Relaxed structures from a DFT study of interstitial Si in GeSe2 (I-42d)

They can include metastable forms and reference structures, such as a clean host or a free molecule. Learned potentials proposed many of the starting structures, and made any amorphous part.

A periodic cell (Ge32Se64Si), relaxed in r2SCAN+rVV10:
97
Lattice="0 -11.5864 -9.6418 -11.5864 0 -9.6418 11.5864 0 -9.6418" pbc="T T T"
Ge 0.021 -11.51 -28.826
Se -1.429 -10.093 -25.306
Ge 3.289 -8.757 -23.794
Se -4.379 -10.198 -22.921
Se 1.624 -10.192 -22.867
Se -1.537 -7.264 -22.903
Se 1.369 -7.108 -20.769
Se -1.459 -10.171 -20.577
Se -7.212 -10.166 -20.503
Se -4.396 -7.256 -20.506
Se -1.564 -4.341 -20.474
Se 4.322 -10.306 -20.35
Ge -0.031 -5.771 -19.38
Ge -0.025 -11.584 -19.334
Ge -5.852 -5.847 -19.272
Ge 5.915 -5.773 -19.157
Se 1.418 -10.072 -18.201
Se 1.462 -4.368 -18.178
Se -4.313 -10.17 -18.144
Se -7.245 -7.324 -18.056
Se 4.401 -7.288 -18.129
Se -1.447 -7.221 -18.137
Se -1.414 -1.457 -18.064
Se 7.253 -10.193 -18.012
Se -10.138 -10.09 -17.965
Se -4.406 -4.457 -18.002
Ge -5.745 -8.757 -16.894
Ge -0.017 -8.678 -16.931
Ge 5.758 -8.746 -16.863
Ge 0.041 -2.936 -16.917
Ge -5.832 -2.991 -16.822
Ge 5.835 -2.902 -16.835
Ge -11.508 -8.541 -16.702
Se -7.268 -10.161 -15.752
Se -7.508 -4.344 -15.754
Se 4.293 -10.17 -15.668
Se -1.424 -10.135 -15.698
Se -4.284 -7.304 -15.728
Se 1.449 -7.268 -15.711
Se -1.432 -4.376 -15.738
Se 4.346 -4.359 -15.694
Se 1.458 -1.514 -15.657
Se 7.176 -7.302 -15.641
Se -4.402 -1.542 -15.622
Se -9.794 -7.055 -14.987
Ge -2.874 -8.726 -14.458
Ge 2.861 -8.713 -14.473
Ge 8.639 -8.741 -14.471
Ge 2.91 -2.951 -14.454
Ge -2.838 -2.932 -14.504
Se -1.427 -7.269 -13.274
Se 4.301 -7.268 -13.264
Se -4.27 -4.383 -13.262
Se 1.444 -4.373 -13.256
Se 7.22 -4.321 -13.271
Se -7.325 -1.497 -13.275
Se -1.442 -1.455 -13.302
Se -4.279 -10.191 -13.231
Se 1.426 -10.145 -13.239
Se 4.365 -1.552 -13.207
Se -10.515 -3.852 -13.117
Si -9.559 -5.871 -12.944
Ge -7.151 -5.463 -12.916
Se -6.66 -7.827 -12.731
Ge 8.619 -5.802 -12.069
Ge -2.923 -0.048 -12.091
Ge 2.887 -11.574 -12.039
Ge -2.831 -5.822 -12.032
Ge 2.86 -5.834 -12.043
Ge 2.916 -0.146 -11.983
Ge 8.743 -0.016 -11.995
Se -1.397 -4.341 -10.882
Se -4.381 -1.495 -10.906
Se -1.458 -10.128 -10.778
Se 1.427 -7.252 -10.806
Se 4.315 -4.394 -10.838
Se 1.391 -1.527 -10.818
Se 7.304 -1.496 -10.823
Se -10.13 -1.371 -10.762
Se -4.178 -7.225 -10.684
Se -7.112 -4.405 -10.703
Ge -5.782 -0.043 -9.662
Ge -0.037 -5.808 -9.613
Ge 5.864 -0.099 -9.571
Se -1.488 -1.432 -8.498
Se -1.458 -7.253 -8.411
Se 1.405 -4.391 -8.375
Se -7.202 -1.471 -8.414
Se 4.379 -1.53 -8.416
Se -4.241 -4.402 -8.221
Ge -0.045 -2.858 -7.277
Se 1.398 -1.326 -6.185
Se -1.489 -4.283 -6.061
Se -4.381 -1.427 -5.95
Ge 2.71 -2.781 -4.872
Ge -2.9 -2.862 -4.794
Se -1.43 -1.431 -3.605

A periodic cell (Ge32Se64Si, charge -2), relaxed in r2SCAN+rVV10:
97
Lattice="0 -11.5864 -9.6418 -11.5864 0 -9.6418 11.5864 0 -9.6418" pbc="T T T"
Se -1.697 -10.164 -25.186
Se 1.468 -10.235 -23.034
Se -1.61 -7.252 -22.86
Se -4.464 -10.181 -22.724
Se 1.411 -7.252 -20.65
Se 4.365 -10.163 -20.629
Se -7.305 -10.168 -20.545
Se -1.414 -10.208 -20.534
Se -1.448 -4.356 -20.521
Se -4.363 -7.17 -20.395
Ge 5.797 -11.579 -19.375
Ge 0.02 -5.833 -19.38
Si -10.661 -9.548 -18.314
Se 1.492 -10.17 -18.173
Se -4.358 -10.125 -18.208
Se -1.396 -7.286 -18.162
Se 4.323 -7.288 -18.168
Se 1.419 -4.359 -18.167
Se 7.21 -10.125 -18.138
Se -7.23 -7.261 -18.06
Se -1.461 -1.433 -18.142
Se -4.342 -4.307 -18.049
Se -8.828 -10.061 -17.198
Ge 0.062 -8.721 -16.954
Ge -0.029 -2.911 -16.963
Ge 5.728 -8.732 -16.91
Ge -5.681 -8.648 -16.876
Ge 11.148 -8.525 -16.677
Se -4.088 -7.219 -15.85
Se 1.46 -1.457 -15.87
Se -1.384 -10.197 -15.791
Se 4.271 -10.138 -15.703
Se 1.442 -7.273 -15.698
Se -1.472 -4.352 -15.745
Se 4.38 -4.371 -15.749
Se -7.213 -4.326 -15.705
Se 7.073 -7.287 -15.594
Se -4.341 -1.438 -15.631
Se -10.542 -7.232 -15.379
Se -6.586 -9.961 -15.145
Ge -8.833 -8.888 -14.922
Ge -2.817 -8.753 -14.578
Ge 2.893 -2.9 -14.601
Ge -2.886 -2.926 -14.492
Ge 2.921 -8.642 -14.423
Ge 8.483 -8.717 -14.331
Se -7.447 -7.284 -13.559
Se -4.248 -10.227 -13.359
Se 1.434 -10.183 -13.361
Se 1.491 -4.253 -13.362
Se 4.374 -1.463 -13.417
Se -1.41 -7.302 -13.347
Se -4.314 -4.387 -13.292
Se 7.219 -4.291 -13.295
Se -10.168 -4.245 -13.263
Se -7.285 -1.442 -13.318
Se 4.229 -7.168 -13.197
Se -1.464 -1.505 -13.238
Ge -8.718 -5.836 -12.241
Ge 2.93 -0.043 -12.197
Ge -2.897 -5.905 -12.149
Ge 8.599 -5.751 -12.023
Ge -2.917 -0.056 -12.037
Ge 2.661 -5.781 -11.8
Se -4.425 -7.317 -11.023
Se -1.277 -4.641 -10.964
Se 4.493 -4.298 -11.014
Se -1.512 -10.184 -10.939
Se -7.293 -4.421 -10.941
Se 1.528 -1.491 -10.92
Se 7.204 -1.484 -10.927
Se -10.185 -1.421 -10.856
Se -4.381 -1.477 -10.837
Se 1.19 -7.94 -10.321
Ge -5.832 -5.864 -9.773
Ge -0.017 -11.514 -9.66
Ge 0.073 -0.06 -9.729
Ge -5.841 -0.007 -9.673
Ge 5.735 -5.698 -9.617
Ge -0.198 -6.156 -9.483
Se -4.351 -4.442 -8.577
Se -1.372 -1.534 -8.557
Se 1.364 -4.584 -8.548
Se -7.221 -1.518 -8.481
Se 4.373 -1.396 -8.455
Se -1.914 -7.064 -8.162
Ge -5.751 -2.977 -7.332
Ge 0.03 -3.022 -7.347
Ge 5.806 -2.846 -7.244
Se -4.286 -1.517 -6.158
Se 1.471 -1.529 -6.201
Se -1.444 -4.373 -6.071
Ge -2.869 -2.922 -4.879
Ge 2.886 -2.908 -4.888
Se -1.408 -1.527 -3.658
Ge -2.859 -0.089 -2.466
Ge 2.841 -0.022 -2.464

A periodic cell (Ge32Se64Si, charge -3, atomic moments summing to 0.7 μB), relaxed in r2SCAN+rVV10:
97
Lattice="0 -11.5864 -9.6418 -11.5864 0 -9.6418 11.5864 0 -9.6418" pbc="T T T"
Se -1.66 -10.147 -25.234
Ge -3.052 -8.726 -23.993
Se 1.469 -10.202 -23.035
Se -1.586 -7.239 -22.868
Se -4.437 -10.184 -22.761
Se -7.245 -10.172 -20.631
Se -1.408 -10.232 -20.555
Se 4.364 -10.156 -20.62
Se 1.454 -7.235 -20.644
Se -1.446 -4.358 -20.522
Se -4.371 -7.164 -20.412
Ge 5.786 -11.574 -19.369
Ge 0.038 -5.831 -19.389
Se -4.321 -10.09 -18.324
Si -10.643 -9.517 -18.334
Se 1.478 -10.177 -18.174
Se -1.389 -7.285 -18.18
Se 4.358 -7.26 -18.15
Se 1.426 -4.351 -18.165
Se -1.45 -1.434 -18.157
Se 7.218 -10.13 -18.134
Se -7.238 -7.281 -18.096
Se -4.348 -4.315 -18.054
Se -8.802 -10.071 -17.302
Ge 0.049 -8.727 -16.956
Ge -0.014 -2.895 -16.962
Ge -5.679 -8.702 -16.922
Ge 5.75 -8.724 -16.905
Ge 11.17 -8.471 -16.711
Se -4.102 -7.242 -15.888
Se 1.461 -1.429 -15.866
Se -1.391 -10.202 -15.784
Se -1.461 -4.348 -15.758
Se 4.373 -4.331 -15.761
Se 4.274 -10.122 -15.713
Se 1.431 -7.265 -15.713
Se -7.219 -4.344 -15.728
Se 7.099 -7.291 -15.584
Se -4.342 -1.443 -15.648
Se -10.615 -7.144 -15.407
Se -6.502 -10.095 -15.27
Ge -8.77 -8.806 -14.958
Ge -2.865 -8.777 -14.588
Ge 2.89 -2.869 -14.593
Ge -2.89 -2.934 -14.509
Ge 2.919 -8.627 -14.438
Se -7.328 -7.24 -13.455
Se -4.278 -10.273 -13.368
Se 1.439 -10.177 -13.381
Se -1.452 -7.329 -13.353
Se 1.493 -4.241 -13.37
Se -7.289 -1.442 -13.355
Se 4.362 -1.446 -13.385
Se -4.333 -4.403 -13.334
Se 7.235 -4.296 -13.315
Se -1.452 -1.515 -13.268
Se 4.225 -7.145 -13.222
Se -10.123 -4.279 -13.243
Ge -2.908 -5.894 -12.167
Ge -8.623 -5.824 -12.198
Ge 2.896 -0.002 -12.202
Ge -2.908 -0.072 -12.067
Ge 8.721 -0.075 -12.084
Ge 8.604 -5.756 -12.031
Ge 2.675 -5.752 -11.793
Se -4.413 -7.288 -10.99
Se -1.278 -4.623 -11.014
Se 4.522 -4.27 -11.039
Se -1.518 -10.172 -10.928
Se -7.281 -4.357 -10.852
Se -4.375 -1.497 -10.88
Se 1.551 -1.493 -10.894
Se 7.199 -1.483 -10.908
Se -10.176 -1.401 -10.869
Se 1.131 -7.943 -10.388
Ge -0.008 -11.488 -9.655
Ge -5.801 -5.816 -9.743
Ge 0.068 -0.08 -9.73
Ge -5.813 -0.004 -9.714
Ge 5.717 -5.7 -9.626
Ge -0.227 -6.151 -9.524
Se 1.346 -4.573 -8.605
Se -4.319 -4.415 -8.531
Se -7.199 -1.473 -8.471
Se -1.392 -1.532 -8.545
Se 4.366 -1.389 -8.443
Se -1.945 -7.055 -8.215
Ge 0.021 -3.035 -7.365
Ge -5.741 -2.941 -7.328
Ge 5.799 -2.855 -7.253
Se 1.462 -1.551 -6.204
Se -1.441 -4.371 -6.063
Se -4.299 -1.486 -6.125
Ge -2.859 -2.902 -4.879
Ge 2.885 -2.93 -4.898
Se -1.407 -1.529 -3.622
Ge 2.852 -0.018 -2.486

A periodic cell (Ge32Se64Si, charge -1, atomic moments summing to 0.6 μB), relaxed in r2SCAN+rVV10:
97
Lattice="0 -11.5864 -9.6418 -11.5864 0 -9.6418 11.5864 0 -9.6418" pbc="T T T"
Ge 0.046 -11.553 -28.852
Ge 0.071 -8.595 -26.214
Se -1.618 -10.22 -25.439
Ge -2.956 -8.839 -24.13
Ge 3.284 -8.685 -23.719
Se -1.497 -7.353 -22.953
Se 1.585 -10.171 -22.891
Se -4.403 -10.198 -22.827
Ge -2.907 -5.881 -21.743
Se 1.431 -7.1 -20.748
Se -7.222 -10.18 -20.453
Se -1.477 -10.187 -20.519
Se -4.361 -7.283 -20.501
Se -1.521 -4.384 -20.526
Se 4.269 -10.324 -20.358
Ge 0.019 -5.776 -19.387
Ge -5.799 -5.838 -19.279
Ge 5.949 -5.763 -19.097
Se 1.424 -10.085 -18.17
Se 1.484 -4.367 -18.168
Se -4.326 -10.176 -18.086
Se 7.229 -10.211 -18.061
Se -7.21 -7.3 -18.063
Se 4.417 -7.291 -18.109
Se -1.404 -7.21 -18.13
Se -1.401 -1.531 -18.131
Se -10.183 -10.16 -17.959
Se -4.36 -4.435 -18.019
Ge 5.756 -8.779 -16.86
Ge -5.752 -8.737 -16.855
Ge 0.003 -8.673 -16.906
Ge 0.053 -2.939 -16.918
Ge -5.79 -2.975 -16.819
Ge 5.838 -2.913 -16.785
Se 4.279 -10.206 -15.675
Se -7.308 -10.093 -15.708
Se -1.42 -10.117 -15.676
Se -4.297 -7.28 -15.686
Se 1.466 -7.267 -15.683
Se -1.395 -4.368 -15.701
Se 4.345 -4.374 -15.654
Se -7.41 -4.344 -15.702
Se -4.339 -1.511 -15.657
Se 1.463 -1.51 -15.652
Se 7.141 -7.353 -15.594
Se -9.673 -6.901 -14.842
Ge 2.88 -8.729 -14.46
Ge -2.803 -2.902 -14.488
Ge -2.868 -8.701 -14.435
Ge 2.883 -2.969 -14.44
Ge 8.716 -2.901 -14.425
Se -4.262 -4.363 -13.286
Se 7.264 -4.385 -13.275
Se -7.264 -1.474 -13.263
Se -1.426 -1.425 -13.261
Se -4.275 -10.191 -13.243
Se 1.456 -10.166 -13.226
Se -1.42 -7.254 -13.245
Se 4.307 -7.275 -13.247
Se 1.439 -4.397 -13.221
Se 4.325 -1.547 -13.209
Se -10.456 -3.833 -13.131
Si -9.391 -5.791 -12.848
Ge -7.022 -5.439 -12.766
Se -6.651 -7.828 -12.611
Ge 2.861 -5.857 -12.006
Ge -2.82 -5.775 -12.021
Ge -2.94 -0.064 -12.04
Ge 2.859 -0.137 -12.008
Ge -8.681 -0.015 -12.016
Ge 8.747 -0.026 -12.012
Se -1.354 -4.338 -10.867
Se 7.274 -1.5 -10.87
Se -1.466 -10.16 -10.773
Se 1.443 -7.27 -10.759
Se 4.343 -4.405 -10.843
Se -4.376 -1.519 -10.831
Se 1.372 -1.532 -10.81
Se -10.139 -1.427 -10.818
Se -4.184 -7.182 -10.699
Se -7.091 -4.357 -10.578
Ge -0.025 -0.008 -9.655
Ge -0.074 -5.867 -9.564
Ge 5.832 -0.112 -9.606
Ge -5.784 -0.05 -9.613
Se -1.478 -7.341 -8.446
Se 1.405 -4.425 -8.374
Se 4.384 -1.544 -8.412
Se -1.464 -1.443 -8.435
Se -7.2 -1.455 -8.334
Se -4.215 -4.418 -8.13
Ge -0.001 -2.885 -7.25
Se 1.453 -1.351 -6.176
Se -1.444 -4.314 -6.037
Se -4.366 -1.448 -5.903
Ge 2.785 -2.784 -4.854
Se -1.416 -1.457 -3.595

A periodic cell (Ge32Se64Si, charge +1, atomic moments summing to 0.7 μB), relaxed in r2SCAN+rVV10:
97
Lattice="0 -11.5864 -9.6418 -11.5864 0 -9.6418 11.5864 0 -9.6418" pbc="T T T"
Se -1.482 -10.093 -25.309
Ge 3.263 -8.744 -23.83
Se -4.398 -10.169 -22.923
Se -1.608 -7.245 -22.905
Se 1.645 -10.152 -22.821
Si 1.787 -5.901 -22.619
Se 1.294 -7.136 -20.774
Se -1.434 -10.142 -20.588
Se -7.208 -10.095 -20.481
Se -4.441 -7.229 -20.469
Se -1.624 -4.332 -20.467
Se 4.336 -10.343 -20.316
Ge -0.083 -5.754 -19.373
Ge -0.008 -11.568 -19.344
Ge 11.569 -11.503 -19.207
Ge -5.881 -5.813 -19.225
Se 1.426 -10.065 -18.192
Se 4.398 -7.21 -18.238
Se 1.46 -4.356 -18.242
Se -4.326 -10.178 -18.134
Se -1.46 -7.224 -18.129
Se -1.41 -1.453 -18.052
Se 7.216 -10.191 -18.006
Se -10.186 -10.066 -18.005
Se -7.261 -7.301 -18.009
Se -4.429 -4.47 -17.896
Ge -5.739 -8.743 -16.891
Ge -0.007 -8.665 -16.927
Ge 5.732 -8.685 -16.922
Ge 0.087 -2.909 -16.937
Ge 11.551 -8.566 -16.785
Ge -5.805 -3.003 -16.669
Se -7.278 -10.152 -15.757
Se 1.45 -7.211 -15.75
Se -1.399 -10.149 -15.708
Se 4.271 -10.098 -15.711
Se -4.259 -7.317 -15.713
Se 7.165 -7.248 -15.71
Se -1.365 -4.356 -15.744
Se 4.349 -4.363 -15.743
Se 1.513 -1.476 -15.702
Se -4.362 -1.525 -15.558
Se -7.425 -4.397 -15.352
Se -9.866 -7.058 -14.987
Ge -2.849 -8.755 -14.454
Ge 8.584 -8.71 -14.508
Ge 2.856 -8.64 -14.49
Ge -2.754 -2.913 -14.493
Ge 2.94 -2.934 -14.491
Ge 8.644 -2.859 -14.453
Se -4.302 -10.215 -13.268
Se 1.415 -10.071 -13.258
Se -1.367 -7.312 -13.288
Se 4.319 -7.228 -13.274
Se -4.163 -4.372 -13.278
Se 1.476 -4.342 -13.274
Se 7.163 -4.306 -13.29
Se -1.389 -1.405 -13.304
Se 4.389 -1.53 -13.241
Se -7.368 -1.411 -13.238
Se -10.629 -3.829 -13.046
Se -6.592 -7.771 -12.828
Ge -7.455 -5.615 -12.811
Ge -2.725 -5.808 -12.067
Ge 8.548 -5.783 -12.068
Ge -2.899 -0.004 -12.117
Ge 2.861 -11.467 -12.016
Ge 2.892 -5.789 -12.042
Ge 2.94 -0.154 -11.985
Ge 8.683 -0.031 -11.975
Se -6.907 -4.274 -10.967
Se -1.327 -4.32 -10.892
Se -4.351 -1.458 -10.937
Se -1.502 -10.128 -10.796
Se -4.13 -7.22 -10.769
Se 1.478 -7.227 -10.799
Se 4.311 -4.345 -10.798
Se 1.412 -1.52 -10.817
Se 7.272 -1.528 -10.782
Se -10.129 -1.321 -10.776
Ge -5.778 -0.022 -9.703
Ge -5.613 -5.765 -9.631
Ge 0.022 -5.786 -9.61
Ge 5.835 -0.155 -9.5
Se -7.201 -1.503 -8.51
Se -1.473 -1.414 -8.504
Se -1.492 -7.176 -8.448
Se -4.243 -4.356 -8.328
Se 1.427 -4.359 -8.34
Se 4.354 -1.578 -8.271
Ge -0.064 -2.857 -7.266
Ge -5.76 -2.898 -7.24
Se 1.414 -1.358 -6.162
Se -1.529 -4.283 -6.077
Se -4.39 -1.416 -6.007
Ge 2.651 -2.754 -4.739
Se -1.487 -1.422 -3.61

A periodic cell (Ge16Se32Si, charge +2), relaxed in r2SCAN+rVV10:
49
Lattice="-11.5864 0 0 0 -11.5864 0 -5.7932 -5.7932 9.6418" pbc="T T T"
Ge -5.79 -11.558 0.019
Ge -1.123 -11.417 0.922
Si -10.356 -11.781 1.029
Se -9.558 -9.689 1.033
Se -2.087 -1.935 0.96
Se -1.315 -7.31 1.135
Se -10.308 -4.318 1.15
Se -4.407 -10.091 1.239
Se -7.259 -7.194 1.191
Se -4.305 -4.389 1.159
Se -7.153 -1.496 1.204
Ge -11.275 -8.56 2.316
Ge -11.966 -3.03 2.258
Ge -5.842 -8.628 2.427
Ge -5.713 -2.951 2.398
Se -10.394 -12.961 3.187
Se -12.798 -10.179 3.303
Se -7.328 -4.367 3.433
Se -4.243 -7.217 3.477
Se -4.413 -13.141 3.784
Se -7.154 -10.033 3.795
Se -10.113 -7.123 3.753
Se -13.053 -4.463 3.764
Ge -8.648 -2.876 4.647
Ge -2.876 -8.701 4.666
Ge -8.638 -8.583 4.925
Ge -14.542 -3.016 4.933
Se -7.315 -12.929 5.812
Se -4.24 -10.206 5.842
Se -10.144 -4.242 5.897
Se -13.011 -13.148 6.026
Se -10.17 -10.043 6.013
Se -13.028 -7.359 5.998
Se -7.215 -7.112 6.134
Se -4.386 -4.472 6.155
Ge -8.787 -11.599 7.141
Ge -14.397 -11.591 7.158
Ge -8.719 -5.649 7.238
Ge -14.462 -5.895 7.291
Se -7.227 -10.195 8.242
Se -12.969 -15.97 8.333
Se -15.942 -13.017 8.255
Se -10.205 -7.143 8.314
Se -10.138 -13.055 8.42
Se -13.031 -10.143 8.426
Se -7.385 -15.864 8.672
Se -15.81 -7.232 8.783
Ge -5.802 -11.605 9.481
Ge -11.582 -11.597 9.606

A periodic cell (Ge16Se32Si), relaxed in r2SCAN+rVV10:
49
Lattice="-11.5864 0 0 0 -11.5864 0 -5.7932 -5.7932 9.6418" pbc="T T T"
Ge -11.564 -11.459 0.087
Ge -5.857 -5.838 0.077
Se -10.107 -4.245 1.046
Se -7.262 -1.434 1.093
Se -4.41 -4.347 1.207
Se -1.439 -1.391 1.2
Se -4.421 -10.078 1.263
Se -10.117 -10.042 1.303
Se -7.311 -7.221 1.318
Se -1.354 -7.088 1.254
Ge -11.625 -2.932 2.326
Ge -5.857 -2.817 2.322
Ge -5.816 -8.678 2.477
Ge -11.541 -8.574 2.486
Se -10.164 -13.089 3.492
Se -4.354 -13.022 3.549
Se -7.201 -10.335 3.472
Se -7.264 -4.305 3.547
Se -13.085 -9.985 3.598
Se -4.368 -7.15 3.649
Se -13.052 -4.348 3.577
Se -9.995 -7.391 3.831
Ge -8.729 -2.9 4.747
Ge -8.817 -9.241 4.8
Ge -2.906 -2.865 4.762
Ge -14.492 -8.548 4.867
Se -10.488 -10.603 5.826
Se -13.02 -12.982 5.907
Se -7.337 -13.054 6.029
Se -4.325 -10.086 6.005
Se -6.781 -6.666 6.005
Se -10.109 -4.324 6.046
Se -4.346 -4.277 5.995
Se -13.039 -7.156 6.114
Si -7.981 -8.391 6.818
Ge -14.458 -11.577 7.147
Ge -8.956 -11.766 7.173
Ge -14.465 -5.63 7.285
Ge -8.472 -5.519 7.264
Se -9.689 -7.408 8.091
Se -15.976 -13.038 8.264
Se -13.049 -10.195 8.45
Se -7.498 -10.184 8.41
Se -13.148 -15.769 8.541
Se -15.876 -7.077 8.546
Se -10.161 -13.145 8.636
Se -7.286 -15.707 8.741
Ge -11.513 -5.767 9.444
Ge -17.263 -11.575 9.56

A periodic cell (Ge32Se64Si, charge -2), relaxed in r2SCAN+rVV10:
97
Lattice="0 -11.5864 -9.6418 -11.5864 0 -9.6418 11.5864 0 -9.6418" pbc="T T T"
Se -1.49 -10.061 -25.382
Se -4.446 -10.085 -23.007
Se 1.306 -9.773 -23.039
Se -1.469 -7.222 -22.96
Ge -3.035 -11.575 -21.812
Ge -2.869 -5.79 -21.686
Ge 2.656 -10.393 -21.197
Se 4.818 -9.467 -21.033
Se -1.51 -10.23 -20.628
Se -4.28 -7.268 -20.514
Se 1.434 -7.07 -20.533
Se -1.444 -4.339 -20.495
Se -7.245 -10.137 -20.448
Ge 5.705 -11.245 -19.699
Ge -5.785 -11.564 -19.253
Ge -5.631 -5.832 -19.191
Ge -0.063 -5.778 -19.202
Se 1.575 -10.081 -19.054
Se -7.142 -7.323 -18.115
Se 4.3 -7.161 -18.075
Se 1.421 -4.26 -18.121
Se 7.077 -10.256 -18.036
Se -4.302 -10.183 -18.023
Se -10.143 -10.127 -18.04
Se -1.337 -7.266 -17.959
Se -1.436 -1.403 -18.042
Se -4.312 -4.416 -17.922
Ge 0.295 -8.818 -16.881
Ge 5.714 -8.672 -16.919
Ge -5.74 -8.714 -16.826
Ge -0.001 -2.875 -16.844
Se -10.12 -7.091 -15.925
Se 4.188 -10.068 -15.78
Se 4.342 -4.409 -15.802
Se -1.467 -10.046 -15.662
Se 7.185 -7.237 -15.726
Se -4.281 -1.515 -15.741
Se -7.27 -10.047 -15.589
Se -4.36 -7.223 -15.615
Se -1.378 -4.354 -15.623
Se -7.162 -4.345 -15.573
Se 1.478 -1.492 -15.589
Se 1.38 -7.123 -15.436
Ge -8.74 -8.472 -14.589
Ge -2.836 -8.645 -14.47
Ge 8.64 -8.65 -14.501
Ge 2.928 -3.025 -14.507
Ge -2.927 -2.911 -14.526
Ge 2.877 -8.593 -14.443
Se -7.345 -7.001 -13.372
Se -4.221 -10.152 -13.282
Se 1.562 -4.491 -13.258
Se -4.342 -4.353 -13.271
Se -10.188 -4.111 -13.257
Se -7.23 -1.388 -13.315
Se -1.555 -1.401 -13.327
Se 1.481 -10.098 -13.233
Se 4.443 -7.356 -13.162
Se -1.447 -7.188 -13.207
Se 7.285 -4.327 -13.25
Se 4.395 -1.702 -13.223
Ge -2.772 -11.578 -12.103
Ge 2.922 -11.566 -12.073
Ge -8.773 -5.589 -12.091
Ge 3.031 -5.874 -11.993
Ge -2.908 -5.759 -12.039
Si 3.035 -1.082 -11.507
Se 0.969 -1.972 -11.339
Se -7.218 -4.241 -10.894
Se -4.419 -1.424 -10.891
Se 7.239 -1.282 -10.915
Se -1.381 -10.136 -10.842
Se -4.363 -7.196 -10.835
Se 1.462 -7.226 -10.827
Se 4.454 -4.442 -10.78
Se -1.459 -4.303 -10.846
Se -10.095 -1.42 -10.829
Ge 0.024 -0.183 -10.008
Ge -5.847 -5.748 -9.683
Ge 0.027 -5.733 -9.674
Ge -11.552 -0.001 -9.621
Se 4.047 -1.255 -9.465
Se -1.455 -7.201 -8.536
Se -4.365 -4.314 -8.497
Se 1.46 -4.298 -8.444
Se -7.221 -1.401 -8.365
Se -1.36 -1.259 -8.406
Ge 5.63 -2.75 -7.433
Ge -0.025 -8.623 -7.296
Ge 0.044 -2.797 -7.278
Ge -5.778 -2.898 -7.236
Se 1.567 -1.379 -6.158
Se -1.404 -4.267 -6.095
Se -4.343 -1.466 -6.002
Ge 2.957 -2.87 -4.913
Ge -2.854 -2.893 -4.818
Se -1.363 -1.493 -3.636

A periodic cell (Ge16Se32Si, charge -2), relaxed in r2SCAN+rVV10:
49
Lattice="-11.5864 0 0 0 -11.5864 0 -5.7932 -5.7932 9.6418" pbc="T T T"
Ge -0.061 -5.79 0.023
Ge -0.149 -0.156 0.132
Se -3.704 -10.437 0.731
Se -10.267 -10.214 1.201
Se -4.338 -4.33 1.21
Se -1.503 -7.224 1.27
Se -7.313 -6.942 1.278
Se -10.179 -4.441 1.291
Se -7.031 -1.357 1.397
Se -1.394 -1.636 1.502
Ge -5.743 -8.663 2.064
Ge -11.662 -8.734 2.409
Ge -5.742 -2.986 2.552
Ge -11.514 -3.051 2.678
Se -7.35 -10.044 3.298
Se -10.22 -7.29 3.575
Se -13.128 -10.081 3.689
Se -4.506 -7.177 3.674
Se -13.104 -4.476 3.746
Se -4.297 -13.131 3.764
Se -7.16 -4.402 3.782
Se -10.023 -13.31 3.902
Ge -8.725 -8.796 4.659
Ge -3.054 -8.586 4.797
Ge -14.43 -14.547 4.981
Ge -8.444 -14.652 5.329
Se -7.294 -12.432 5.556
Se -10.187 -4.684 5.843
Se -7.284 -7.407 5.918
Se -4.397 -10.161 5.983
Se -10.219 -10.079 6.005
Se -13.128 -7.294 6.088
Se -13.034 -13.034 6.15
Se -4.286 -4.349 6.258
Ge -8.948 -6.247 7.103
Ge -8.688 -11.47 7.172
Ge -14.527 -11.53 7.259
Ge -14.454 -5.84 7.406
Se -7.296 -14.75 7.653
Se -10.448 -7.704 8.202
Se -15.986 -12.991 8.422
Se -10.112 -12.934 8.431
Se -13.064 -10.032 8.363
Se -7.302 -10.083 8.543
Se -12.904 -16.078 8.616
Se -15.949 -7.281 8.569
Si -7.88 -16.571 8.764
Ge -11.644 -11.492 9.608
Ge -11.315 -6.018 9.58
